Relaxed structures from a DFT study of interstitial Cu in BeO (P63mc)

They can include metastable forms and reference structures, such as a clean host or a free molecule. Learned potentials proposed many of the starting structures, and made any amorphous part.

A periodic cell (Be112CuO112, charge +3, net moment 2 μB), relaxed in r2SCAN:
225
Lattice="-1.3454 11.6517 -4.3705 -9.4179 6.991 4.3705 9.4179 -2.3303 8.741" pbc="T T T"
Cu -1.507 11.749 -3.717
O -0.028 10.892 -2.762
O -1.344 8.553 -2.713
O -4.026 13.2 -2.705
O -2.66 10.915 -2.498
Be -1.355 10.004 -2.045
Be -2.79 12.487 -1.954
O 0.005 3.174 -0.624
O -1.345 5.441 -0.542
O -2.686 7.768 -0.535
O 0.001 7.764 -0.535
O -4.03 10.094 -0.529
O -1.323 10.08 -0.47
O 1.345 10.097 -0.545
O -5.375 12.426 -0.529
O -6.709 14.745 -0.541
O -2.712 12.441 -0.4
Be -1.357 3.902 -0.005
Be -2.686 6.214 0.001
Be 0.004 6.212 0
Be -4.025 8.537 0.006
Be -1.34 8.515 0.042
Be 1.342 8.531 0.004
Be -5.373 10.879 0.005
Be -6.72 13.2 -0.004
Be -8.037 15.486 -0.007
Be -2.694 10.86 0.059
Be 0.017 10.862 0.055
Be -4.063 13.222 0.064
Be -1.335 13.215 0.059
O -4.022 3.879 1.648
O -1.338 3.877 1.64
O 1.336 3.871 1.643
O -5.355 6.214 1.636
O -2.679 6.211 1.65
O 0.003 6.207 1.648
O 2.687 6.208 1.649
O -6.705 8.545 1.633
O 1.335 8.543 1.647
O 3.999 8.548 1.62
O -8.044 10.908 1.616
O 2.687 10.874 1.646
O -9.415 13.213 1.643
O -6.719 13.213 1.645
O -8.07 15.542 1.641
O -4.029 8.541 1.655
O -1.341 8.531 1.671
O -5.375 10.873 1.652
O -2.688 10.864 1.681
O 0.007 10.867 1.677
O -4.046 13.213 1.688
O -1.336 13.209 1.685
O -5.377 15.538 1.652
O -0.018 1.508 1.876
Be -2.688 3.121 2.198
Be 2.691 3.115 2.195
Be -0.006 3.153 2.194
Be -4.008 5.434 2.179
Be -1.338 5.443 2.187
Be 1.341 5.439 2.187
Be 4.014 5.404 2.181
Be -5.348 7.763 2.18
Be -2.683 7.762 2.194
Be -0.001 7.758 2.196
Be 2.65 7.758 2.184
Be -6.708 10.111 2.173
Be -4.031 10.091 2.198
Be -1.341 10.086 2.206
Be 1.344 10.091 2.198
Be 4.003 10.1 2.175
Be -5.385 12.425 2.194
Be -2.69 12.422 2.197
Be 0.013 12.423 2.197
Be -8.054 12.462 2.18
Be -9.407 14.747 2.195
Be -6.713 14.751 2.182
Be -4.039 14.76 2.19
Be -7.993 17.045 2.212
Be 1.423 0.831 2.327
Be 6.624 8.461 3.446
O 5.327 7.733 3.746
O 4.041 0.777 3.836
O -2.684 3.106 3.847
O 2.692 3.1 3.838
O 5.384 3.11 3.83
O -6.644 5.392 3.79
O -4.012 5.435 3.834
O -1.336 5.431 3.841
O 1.349 5.429 3.839
O 4.037 5.428 3.829
O -8.086 7.74 3.791
O -5.393 7.763 3.837
O -2.69 7.762 3.842
O 0.002 7.761 3.843
O 2.688 7.767 3.831
O -6.737 10.085 3.827
O -4.041 10.091 3.842
O -1.339 10.092 3.846
O 1.353 10.093 3.84
O 4.048 10.096 3.827
O -8.066 12.429 3.83
O -5.39 12.417 3.835
O -2.686 12.419 3.841
O 0.01 12.424 3.838
O -6.73 14.757 3.826
O 1.371 0.765 3.901
O 0.006 3.105 3.851
O -4.036 14.76 3.855
Be -7.88 6.105 4.259
Be -4.041 13.173 4.343
Be -1.337 13.173 4.345
Be -5.406 15.543 4.343
Be -2.696 15.508 4.295
Be 4.036 -0.769 4.372
Be 2.718 1.561 4.41
Be 5.382 1.564 4.364
Be -4.025 3.883 4.369
Be -1.343 3.886 4.38
Be 1.358 3.884 4.379
Be 4.039 3.88 4.369
Be -5.32 6.214 4.364
Be -2.671 6.213 4.369
Be 0.007 6.211 4.367
Be 2.691 6.209 4.362
Be 5.374 6.191 4.363
Be -4.023 8.545 4.372
Be -1.342 8.541 4.371
Be 1.342 8.54 4.369
Be 4.014 8.548 4.363
Be -6.687 8.575 4.397
Be -8.056 10.892 4.369
Be -5.377 10.871 4.372
Be -2.687 10.86 4.37
Be 0.006 10.866 4.37
Be 2.684 10.874 4.369
Be 5.329 10.907 4.396
Be -6.728 13.204 4.369
Be 1.359 13.191 4.356
O 6.701 -0.76 5.985
O 2.704 1.554 6.039
O 5.384 1.558 6.015
O -1.342 3.886 6.041
O 1.35 3.885 6.034
O 4.043 3.888 6.017
O 6.725 3.9 6.011
O -5.383 6.211 6.012
O -2.68 6.21 6.029
O 0.003 6.211 6.034
O 2.695 6.214 6.016
O 5.388 6.23 6.005
O -6.732 8.537 6.031
O -4.037 8.538 6.018
O -1.339 8.542 6.022
O 1.35 8.542 6.02
O 4.047 8.543 6.006
O -5.391 10.858 6.02
O -2.69 10.87 6.019
O 0.006 10.87 6.02
O 2.703 10.865 6.016
O -4.051 13.165 5.99
O -1.334 13.188 6.011
O 1.363 13.186 6.01
O -2.697 15.514 6.114
Be -1.244 14.697 6.415
Be 6.712 0.808 6.545
Be 2.706 3.107 6.548
Be 5.383 3.112 6.548
Be -4.021 5.433 6.545
Be -1.339 5.439 6.542
Be 1.356 5.44 6.536
Be 4.038 5.435 6.544
Be -2.684 7.773 6.541
Be 0.005 7.775 6.538
Be 2.689 7.766 6.542
Be -1.342 10.096 6.546
Be 1.35 10.096 6.546
Be -2.694 12.403 6.543
Be 0.023 12.402 6.546
Be 2.712 12.411 6.547
Be -4.209 14.653 6.458
Be 4.043 0.777 6.558
Be 0.008 3.106 6.554
Be 8.06 3.144 6.551
Be 6.714 5.432 6.562
Be -5.36 7.767 6.565
Be 5.341 7.75 6.558
Be -4.033 10.091 6.552
Be 4.025 10.091 6.565
O 8.055 -1.541 8.102
O 4.048 0.771 8.204
O 6.735 0.77 8.199
O 0.002 3.107 8.228
O 2.706 3.102 8.197
O 5.392 3.106 8.198
O -4.041 5.441 8.192
O 1.353 5.442 8.219
O 4.049 5.437 8.195
O -2.691 7.774 8.191
O 0.006 7.771 8.213
O 2.705 7.772 8.194
O -1.343 10.109 8.196
O 1.35 10.106 8.195
O -2.685 12.443 8.197
O 0.002 12.444 8.205
O -1.327 14.788 8.162
O -1.332 5.433 8.26
Be 5.379 1.562 8.738
Be 1.377 3.87 8.682
Be 4.057 3.883 8.722
Be -2.724 6.239 8.693
Be 0.026 6.237 8.651
Be 2.725 6.227 8.706
Be -1.359 8.565 8.704
Be 1.371 8.564 8.705
Be -2.693 10.871 8.731
Be 0.005 10.87 8.731
Be -1.352 13.155 8.764
O 1.388 3.863 10.357
O -1.364 8.577 10.356
O 0.019 6.234 10.485
Be -1.408 5.477 10.669
Be 1.451 5.386 10.784
Be 0.007 7.969 10.825
Be 2.773 3.063 10.868
Be 0.023 6.348 12.187

A periodic cell (Be112CuO112, charge -1), relaxed in r2SCAN:
225
Lattice="-1.3454 11.6517 -4.3705 -9.4179 6.991 4.3705 9.4179 -2.3303 8.741" pbc="T T T"
O -1.344 8.544 -2.722
O -2.682 10.872 -2.714
O 0.002 10.871 -2.718
O -3.97 13.206 -2.719
Be -1.339 10.09 -2.188
Be -2.669 12.424 -2.179
O -0.017 3.101 -0.492
O -1.343 5.437 -0.529
O -2.683 7.767 -0.538
O 0.005 7.769 -0.535
O -4.021 10.091 -0.534
O -1.339 10.095 -0.539
O 1.346 10.096 -0.538
O -5.343 12.416 -0.529
O -2.681 12.425 -0.534
O -6.731 14.734 -0.531
Be -0.002 1.551 0.02
Be -1.357 3.889 0.014
Be -2.685 6.216 -0.004
Be 0 6.217 0.003
Be -4.02 8.54 0.004
Be -1.34 8.539 -0.009
Be 1.342 8.548 0.008
Be -5.35 10.866 0.017
Be -2.683 10.874 -0.004
Be 0.003 10.873 -0.003
Be -4.022 13.202 0.005
Be -8.086 15.516 -0.015
Be -5.391 15.528 0.006
Be -9.421 17.864 0.004
Be -6.673 13.169 0.057
O -2.686 6.228 1.649
O -1.349 8.536 1.632
O 4.02 8.564 1.649
O -2.705 10.883 1.632
O -0.006 10.882 1.64
O 2.683 10.883 1.649
O -1.358 13.217 1.625
O -8.074 15.53 1.647
O 0.014 1.547 1.662
O -4.004 3.95 1.654
O -1.347 3.889 1.658
O 1.323 3.886 1.662
O -5.38 6.223 1.654
O -0.004 6.219 1.658
O 2.67 6.228 1.659
O -6.713 8.528 1.675
O -4.036 8.547 1.651
O 1.336 8.553 1.658
O -5.385 10.873 1.672
O -9.414 13.202 1.667
O -6.69 13.222 1.715
O -4.037 13.205 1.657
O -5.387 15.537 1.656
O -8.053 10.787 1.828
Be -1.371 10.091 2.15
Be -0.001 12.462 2.134
Be 1.349 0.77 2.192
Be -2.688 3.111 2.183
Be -0.008 3.107 2.187
Be 2.667 3.111 2.19
Be -1.35 5.442 2.18
Be 1.34 5.44 2.187
Be 4.019 5.445 2.185
Be -4.027 5.465 2.189
Be -5.37 7.76 2.2
Be -2.692 7.772 2.181
Be -0.004 7.774 2.187
Be 2.682 7.778 2.192
Be -4.033 10.101 2.199
Be 1.335 10.106 2.196
Be 4.034 10.108 2.173
Be -8.068 12.432 2.194
Be -5.37 12.429 2.22
Be -2.69 12.432 2.187
Be -9.417 14.742 2.174
Be -6.728 14.763 2.202
Be -4.047 14.753 2.19
Be -8.075 17.08 2.181
Be -6.684 10.06 2.277
O -1.406 10.066 3.747
O -0.002 12.52 3.73
O 1.346 0.774 3.835
O 4.037 0.775 3.832
O -2.698 3.105 3.837
O -0.009 3.11 3.834
O 2.675 3.107 3.836
O 5.346 3.105 3.845
O -6.734 5.433 3.833
O -4.044 5.432 3.841
O -1.361 5.431 3.828
O 1.342 5.435 3.839
O 4.031 5.439 3.837
O -8.076 7.772 3.847
O -5.388 7.758 3.846
O -2.709 7.757 3.825
O -0.005 7.758 3.837
O 2.694 7.768 3.841
O 5.379 7.778 3.842
O -4.06 10.091 3.829
O 4.059 10.093 3.804
O -2.699 12.451 3.824
O -4.046 14.777 3.838
O -6.718 10.079 3.889
O 1.329 10.104 3.85
O -8.074 12.429 3.858
O -5.38 12.428 3.86
O -6.731 14.769 3.85
Be -0.145 10.97 4.248
Be -0.012 6.193 4.347
Be -1.368 8.556 4.343
Be 2.742 10.915 4.327
Be 4.031 -0.773 4.37
Be -0.003 1.556 4.362
Be 2.694 1.557 4.357
Be 5.38 1.566 4.365
Be -1.357 3.879 4.367
Be 1.339 3.879 4.369
Be 4.026 3.882 4.368
Be -5.388 6.205 4.373
Be -2.703 6.216 4.371
Be 2.696 6.208 4.374
Be 5.378 6.219 4.366
Be -6.726 8.531 4.398
Be 1.345 8.534 4.408
Be -4.043 8.551 4.375
Be 4.034 8.55 4.372
Be 6.721 8.553 4.378
Be -8.075 10.875 4.388
Be -5.378 10.873 4.405
Be -2.71 10.888 4.428
Be -6.73 13.209 4.382
Be -4.04 13.217 4.385
Be -1.368 13.232 4.373
Be -5.391 15.546 4.376
O -0.585 11.266 5.688
O 2.979 11.038 5.904
O 6.72 -0.753 6.015
O 2.701 1.567 5.988
O 5.391 1.556 6.015
O -1.366 3.869 6.016
O 1.343 3.871 6.017
O 4.044 3.868 6.021
O 6.72 3.891 6.031
O -0.032 6.125 6.004
O 2.731 6.141 6.027
O -5.388 6.208 6.022
O -2.705 6.212 6.021
O 5.387 6.216 6.025
O 1.379 8.253 6.05
O -6.734 8.536 6.038
O -4.056 8.54 6.022
O -1.361 8.498 5.975
O 4.04 8.537 6.03
O -5.45 10.882 6.037
O -2.914 10.953 5.991
O 1.329 13.247 5.992
O -4.086 13.256 6.023
O -1.448 13.382 6.021
O -2.73 15.597 6.019
Cu 1.196 10.698 6.225
Be -0.073 7.638 6.439
Be 4.036 0.792 6.535
Be 2.694 3.107 6.547
Be 8.08 3.12 6.545
Be 6.731 5.435 6.55
Be -2.701 7.795 6.544
Be -2.739 12.428 6.53
Be -0.145 12.543 6.502
Be 2.737 12.481 6.547
Be 6.724 0.787 6.561
Be -0.01 3.108 6.551
Be 5.391 3.106 6.55
Be -4.042 5.439 6.554
Be -1.379 5.407 6.55
Be 1.355 5.412 6.551
Be 4.065 5.403 6.557
Be 2.746 7.676 6.573
Be -5.383 7.765 6.556
Be 5.391 7.767 6.556
Be -0.896 10.028 6.64
Be -4.071 10.121 6.556
Be 4.079 10.112 6.552
Be -4.056 14.781 6.558
Be -1.39 14.842 6.568
Be 0.87 9.189 7.329
O 8.077 -1.545 8.207
O 4.038 0.814 8.167
O 6.72 0.78 8.213
O -0.014 3.144 8.194
O 2.692 3.134 8.197
O 5.388 3.114 8.203
O -4.039 5.447 8.206
O 1.351 5.447 8.208
O 4.063 5.418 8.213
O -1.347 5.465 8.201
O -2.687 7.776 8.203
O 0.06 7.817 8.208
O -2.708 12.445 8.206
O -0.02 12.436 8.184
O -1.354 14.784 8.22
O 2.746 7.698 8.259
O -1.421 10.101 8.271
O 1.496 9.888 8.595
Be 0.024 10.821 8.634
Be 6.736 -0.774 8.747
Be 2.682 1.573 8.708
Be 5.382 1.571 8.742
Be -1.357 3.905 8.741
Be 1.338 3.891 8.738
Be 4.046 3.876 8.743
Be -2.697 6.234 8.736
Be 0.008 6.212 8.738
Be -2.722 10.887 8.723
Be -1.361 13.203 8.732
Be 2.728 6.165 8.761
Be -1.367 8.573 8.763
Be 1.5 8.396 9.03
O 1.337 3.917 10.392
O -0.003 6.222 10.39
O -1.334 8.537 10.411
Be 2.68 3.123 10.92
Be 1.347 5.445 10.939
Be -1.363 5.464 10.927
Be -0.021 7.745 10.992

A periodic cell (Be112CuO112, charge -3), relaxed in r2SCAN:
225
Lattice="-1.3454 11.6517 -4.3705 -9.4179 6.991 4.3705 9.4179 -2.3303 8.741" pbc="T T T"
Cu -2.562 10.921 -2.814
O -1.267 8.474 -2.723
O 0.197 10.864 -2.643
O -4.099 13.417 -2.555
Be -1.068 10.008 -2.084
Be -2.777 12.726 -1.998
Be -2.706 10.865 -0.685
O 0.016 3.165 -0.521
O -1.338 5.458 -0.528
O 0.03 7.749 -0.518
O -2.683 7.783 -0.522
O -1.235 10.039 -0.45
O 1.394 10.08 -0.515
O -5.38 12.423 -0.469
O -6.691 14.728 -0.529
O -4.145 10.034 -0.398
O -2.687 12.548 -0.416
Be -0.029 1.557 -0.017
Be -1.358 3.887 0.008
Be -2.684 6.229 0.001
Be 0.016 6.214 0.011
Be -1.326 8.536 0.042
Be 1.367 8.54 0.014
Be 0.029 10.866 0.04
Be -6.716 13.198 0.013
Be -8.049 15.553 -0.021
Be -4.042 8.528 0.06
Be -5.417 10.867 0.07
Be -4.054 13.233 0.062
Be -10.097 17.986 0.286
O -5.374 6.233 1.644
O 4.032 8.556 1.593
O 2.671 10.902 1.614
O -0.02 1.648 1.697
O -4.063 3.949 1.663
O -1.34 3.947 1.675
O 1.363 3.913 1.67
O -2.68 6.234 1.657
O 0.021 6.229 1.664
O 2.712 6.223 1.659
O -6.721 8.532 1.679
O -4.033 8.522 1.697
O -1.332 8.528 1.684
O 1.361 8.549 1.666
O -8.072 10.877 1.675
O -5.402 10.87 1.705
O 0.017 10.881 1.677
O -9.396 13.172 1.657
O -6.725 13.196 1.668
O -4.049 13.212 1.692
O -1.322 13.213 1.681
O -8.034 15.509 1.658
O -5.373 15.539 1.663
O -2.689 10.862 1.78
Be 4.018 10.122 2.142
Be 1.327 0.759 2.213
Be 2.691 3.099 2.191
Be -2.723 3.232 2.244
Be 0.008 3.168 2.206
Be 4.051 5.425 2.181
Be -4.047 5.474 2.196
Be -1.332 5.473 2.194
Be 1.369 5.458 2.198
Be -5.385 7.762 2.214
Be -2.684 7.775 2.207
Be 0.019 7.78 2.203
Be 2.725 7.785 2.216
Be -6.732 10.081 2.217
Be -4.005 10.108 2.183
Be -1.371 10.115 2.177
Be 1.353 10.107 2.195
Be -8.06 12.416 2.203
Be -5.386 12.416 2.203
Be -2.685 12.379 2.165
Be 0.013 12.424 2.194
Be -9.373 14.719 2.186
Be -6.713 14.745 2.186
Be -4.03 14.757 2.188
Be -7.969 17.07 2.18
O 5.357 7.541 3.569
O 3.912 10.188 3.71
O 4.04 0.78 3.832
O 2.692 3.1 3.844
O 5.386 3.095 3.839
O -6.585 5.355 3.796
O 4.03 5.394 3.832
O -3.994 5.458 3.843
O -1.323 5.464 3.848
O 1.362 5.451 3.844
O 0.014 7.771 3.848
O 1.33 10.102 3.842
O -5.391 12.411 3.838
O -2.682 12.421 3.825
O 0.014 12.421 3.829
O -6.712 14.748 3.834
O -4.029 14.754 3.822
O 1.345 0.78 3.868
O 0.016 3.146 3.864
O -2.685 3.173 3.903
O -8.112 7.768 3.857
O -5.391 7.76 3.857
O -2.684 7.774 3.854
O 2.708 7.773 3.85
O -6.739 10.082 3.862
O -4.051 10.083 3.868
O -1.332 10.088 3.861
O -8.055 12.435 3.853
Be 6.635 8.705 3.953
Be 5.408 6.193 4.321
Be -2.69 10.861 4.349
Be -4.025 13.17 4.327
Be -1.342 13.179 4.336
Be -5.377 15.539 4.348
Be 4.045 -0.774 4.362
Be 2.692 1.55 4.373
Be 0.018 1.574 4.424
Be 5.383 1.553 4.373
Be -4.037 3.908 4.384
Be -1.332 3.91 4.393
Be 1.361 3.899 4.376
Be 4.04 3.875 4.371
Be -5.4 6.189 4.362
Be -2.677 6.225 4.375
Be 0.021 6.228 4.375
Be 2.722 6.238 4.375
Be -6.768 8.493 4.388
Be -4.05 8.54 4.377
Be 1.38 8.548 4.38
Be -1.335 8.551 4.373
Be 4.208 8.606 4.423
Be 5.395 10.71 4.395
Be -8.069 10.88 4.386
Be -5.389 10.852 4.378
Be 0 10.866 4.376
Be 2.678 10.896 4.355
Be -6.712 13.207 4.381
O 5.524 9.247 4.908
O -4.028 13.132 5.929
O -1.338 13.148 5.948
O -2.675 15.54 5.947
O 2.699 1.561 6.02
O 5.384 1.562 6.021
O -1.329 3.889 6.036
O 1.358 3.881 6.021
O 4.045 3.881 6.022
O 6.734 3.889 6.027
O -5.314 6.214 6.025
O -2.664 6.216 6.023
O 0.01 6.214 6.022
O 2.68 6.195 6.03
O 5.371 6.231 6.013
O -6.732 8.547 6.04
O -4.038 8.539 6.027
O -1.355 8.539 6.021
O 1.299 8.539 6.031
O -2.686 10.848 6.017
O -5.384 10.859 6.029
O 0.004 10.86 6.026
O 2.685 10.883 6.022
O 1.342 13.195 6.009
O 3.846 8.505 6.191
Be -4.046 14.694 6.423
Be -1.287 14.712 6.449
Be -4.008 5.44 6.547
Be 1.358 5.426 6.548
Be -2.693 7.773 6.548
Be -2.68 12.408 6.529
Be 4.041 0.785 6.559
Be 6.727 0.768 6.584
Be 0.015 3.101 6.561
Be 2.705 3.105 6.556
Be 5.394 3.115 6.561
Be 8.077 3.108 6.563
Be -1.329 5.441 6.551
Be 4.041 5.441 6.557
Be 6.747 5.488 6.554
Be 2.599 7.742 6.62
Be -5.384 7.761 6.551
Be -0.018 7.775 6.551
Be -4.032 10.091 6.554
Be -1.341 10.092 6.555
Be 1.357 10.093 6.557
Be 4.053 10.093 6.595
Be 0.01 12.418 6.551
Be 2.694 12.432 6.561
Be 5.172 7.768 6.733
O 8.175 -1.31 7.889
O -1.24 14.6 7.968
O 4.025 0.81 8.204
O 6.719 0.814 8.216
O 0.016 3.103 8.192
O 2.701 3.107 8.194
O 5.389 3.125 8.207
O -4.023 5.44 8.183
O -1.333 5.446 8.184
O 1.357 5.427 8.18
O 4.03 5.424 8.216
O -2.692 7.778 8.189
O -0.012 7.777 8.193
O -1.335 10.081 8.212
O 1.359 10.079 8.215
O -2.666 12.373 8.19
O 0.037 12.379 8.196
O 2.632 7.738 8.277
Be 2.693 1.56 8.747
Be 5.393 1.558 8.749
Be -1.332 3.881 8.705
Be 1.367 3.885 8.728
Be 4.04 3.884 8.75
Be -2.696 6.227 8.703
Be 0.034 6.226 8.698
Be -1.348 8.54 8.746
Be -2.677 10.865 8.744
Be 0.02 10.861 8.74
Be -1.313 13.197 8.695
Be 2.687 6.198 8.772
Be 1.33 8.538 8.77
O 1.38 3.891 10.341
O -2.714 6.244 10.306
O 0.068 6.249 10.293
O -1.344 8.541 10.394
Be -1.313 5.519 10.752
Be 0.006 7.765 10.941
Be 2.699 3.101 10.978
Be 1.342 5.409 10.954

A periodic cell (Be112CuO112, charge -2, net moment 1 μB), relaxed in r2SCAN:
225
Lattice="-1.3454 11.6517 -4.3705 -9.4179 6.991 4.3705 9.4179 -2.3303 8.741" pbc="T T T"
Cu -2.631 10.848 -2.768
O -1.263 8.444 -2.709
O 0.127 10.856 -2.713
O -4.107 13.402 -2.571
Be -1.1 9.955 -2.074
Be -2.791 12.696 -2.007
Be -2.681 10.871 -0.646
O 0.03 3.151 -0.534
O -1.34 5.447 -0.528
O 0.029 7.742 -0.515
O -2.686 7.778 -0.519
O 1.382 10.088 -0.526
O -5.39 12.438 -0.474
O -6.719 14.767 -0.528
O -4.139 10.042 -0.422
O -1.225 10.028 -0.443
O -2.691 12.553 -0.419
Be 0.022 1.569 -0.047
Be -1.353 3.875 0.003
Be -2.686 6.222 0.001
Be 0.014 6.206 0.013
Be 1.361 8.54 0.016
Be 0.027 10.868 0.048
Be -6.728 13.212 0.012
Be -8.069 15.537 -0.003
Be -9.444 17.856 -0.007
Be -4.039 8.528 0.054
Be -1.325 8.525 0.051
Be -5.417 10.88 0.063
Be -4.057 13.239 0.062
O -0.027 1.584 1.649
O 4.023 8.557 1.59
O 2.673 10.898 1.618
O -4.064 3.946 1.661
O -1.34 3.927 1.668
O 1.354 3.896 1.661
O -5.386 6.23 1.653
O -2.686 6.226 1.659
O 0.014 6.222 1.663
O 2.703 6.22 1.657
O -6.71 8.544 1.661
O -4.031 8.527 1.688
O -1.336 8.525 1.687
O 1.354 8.551 1.664
O -8.065 10.883 1.664
O -5.396 10.88 1.693
O 0.015 10.884 1.68
O -9.395 13.17 1.656
O -6.727 13.208 1.661
O -4.049 13.218 1.69
O -1.323 13.215 1.677
O -8.044 15.521 1.655
O -5.379 15.545 1.662
O -2.687 10.867 1.766
Be 1.316 0.751 2.188
Be 0.002 3.135 2.186
Be 2.687 3.099 2.19
Be -2.727 3.22 2.236
Be 1.359 5.449 2.195
Be 4.042 5.423 2.178
Be -4.047 5.47 2.188
Be -1.335 5.46 2.191
Be -5.377 7.775 2.203
Be -2.684 7.773 2.206
Be 0.014 7.776 2.205
Be 2.715 7.782 2.214
Be -6.723 10.096 2.203
Be -4.001 10.116 2.18
Be -1.372 10.115 2.178
Be 1.35 10.107 2.199
Be 4.02 10.119 2.151
Be -8.059 12.419 2.198
Be -5.385 12.426 2.198
Be -2.683 12.385 2.165
Be 0.008 12.427 2.198
Be -9.373 14.702 2.199
Be -6.715 14.752 2.19
Be -4.032 14.761 2.188
Be -8.003 17.079 2.193
O 5.339 7.532 3.547
O 3.919 10.177 3.727
O 1.339 0.77 3.847
O 4.036 0.783 3.832
O 0.009 3.132 3.844
O 2.685 3.096 3.839
O 5.384 3.1 3.84
O -6.71 5.437 3.831
O 1.35 5.444 3.84
O 4.021 5.391 3.832
O -4.034 5.46 3.841
O -1.339 5.457 3.844
O -8.038 7.77 3.829
O 0.008 7.77 3.848
O 2.7 7.773 3.849
O 1.327 10.105 3.845
O -8.056 12.433 3.849
O -5.391 12.418 3.833
O -2.677 12.427 3.828
O 0.009 12.429 3.84
O -6.718 14.755 3.832
O -4.032 14.759 3.823
O -2.699 3.174 3.894
O -5.377 7.77 3.851
O -2.687 7.772 3.852
Be 6.606 8.611 3.911
O -6.726 10.094 3.851
O -4.045 10.091 3.863
O -1.335 10.091 3.861
Be 5.389 6.188 4.319
Be -4.026 13.173 4.321
Be -1.344 13.193 4.349
Be -5.383 15.544 4.346
Be 4.043 -0.77 4.365
Be 2.685 1.547 4.368
Be 0.016 1.572 4.419
Be 5.383 1.555 4.376
Be -4.042 3.911 4.389
Be -1.338 3.904 4.386
Be 1.352 3.893 4.368
Be 4.033 3.871 4.369
Be -5.382 6.221 4.373
Be -2.686 6.226 4.374
Be 0.011 6.226 4.371
Be 2.709 6.236 4.369
Be -6.725 8.539 4.381
Be 1.372 8.549 4.376
Be -4.036 8.551 4.378
Be -1.338 8.553 4.373
Be 4.201 8.613 4.415
Be 5.412 10.702 4.416
Be -8.062 10.885 4.379
Be -5.38 10.865 4.376
Be -2.687 10.869 4.353
Be -0.004 10.871 4.376
Be 2.676 10.894 4.356
Be -6.715 13.209 4.379
O 5.559 9.221 4.895
O -4.035 13.129 5.923
O 2.693 1.557 6.018
O 5.384 1.557 6.025
O -1.334 3.889 6.03
O 1.35 3.881 6.016
O 4.035 3.875 6.022
O 6.727 3.888 6.029
O -5.343 6.218 6.021
O -2.679 6.218 6.02
O -0.001 6.217 6.02
O 2.669 6.198 6.028
O 5.348 6.224 6.017
O -6.736 8.543 6.03
O -4.04 8.543 6.027
O -1.361 8.544 6.022
O 1.289 8.548 6.028
O -5.389 10.858 6.027
O -2.688 10.859 6.022
O -0.004 10.877 6.03
O 2.675 10.894 6.026
O -1.343 13.183 5.982
O 1.339 13.216 6.022
O -2.68 15.536 5.954
O 3.837 8.517 6.173
Be -4.07 14.686 6.401
Be -1.338 5.441 6.548
Be 1.346 5.428 6.542
Be -0.026 7.78 6.549
Be -2.688 12.415 6.535
Be -1.313 14.742 6.475
Be 4.038 0.782 6.558
Be 6.73 0.763 6.583
Be 0.01 3.103 6.557
Be 2.695 3.102 6.551
Be 5.389 3.109 6.56
Be 8.074 3.105 6.563
Be -4.018 5.444 6.552
Be 4.022 5.426 6.553
Be 6.737 5.474 6.559
Be -5.386 7.77 6.557
Be -2.696 7.775 6.552
Be 2.584 7.75 6.607
Be -4.035 10.096 6.556
Be -1.346 10.098 6.557
Be 1.346 10.103 6.556
Be 4.036 10.105 6.598
Be -0.001 12.429 6.556
Be 2.691 12.439 6.555
Be 5.107 7.726 6.73
O 8.252 -1.389 7.92
O -1.277 14.722 8.058
O 4.023 0.808 8.208
O 6.73 0.789 8.217
O 0.011 3.108 8.194
O 2.695 3.11 8.197
O 5.386 3.118 8.209
O -4.029 5.446 8.185
O -1.337 5.448 8.184
O 1.354 5.431 8.179
O 4.028 5.424 8.213
O -2.693 7.778 8.194
O -0.013 7.784 8.19
O -1.34 10.092 8.213
O 1.35 10.099 8.212
O -2.67 12.394 8.198
O 0.016 12.419 8.203
O 2.634 7.75 8.264
Be 5.396 1.547 8.744
Be 2.691 1.562 8.743
Be -1.337 3.886 8.704
Be 1.356 3.89 8.719
Be 4.039 3.883 8.741
Be -2.694 6.227 8.714
Be 0.028 6.232 8.691
Be -1.35 8.546 8.745
Be -2.682 10.872 8.747
Be 0.006 10.875 8.742
Be -1.346 13.232 8.734
Be 2.688 6.208 8.755
Be 1.328 8.549 8.76
O 1.369 3.898 10.349
O -2.698 6.234 10.328
O 0.071 6.256 10.291
O -1.343 8.542 10.394
Be -1.297 5.51 10.774
Be 2.692 3.114 10.927
Be 1.357 5.443 10.913
Be 0.012 7.776 10.925
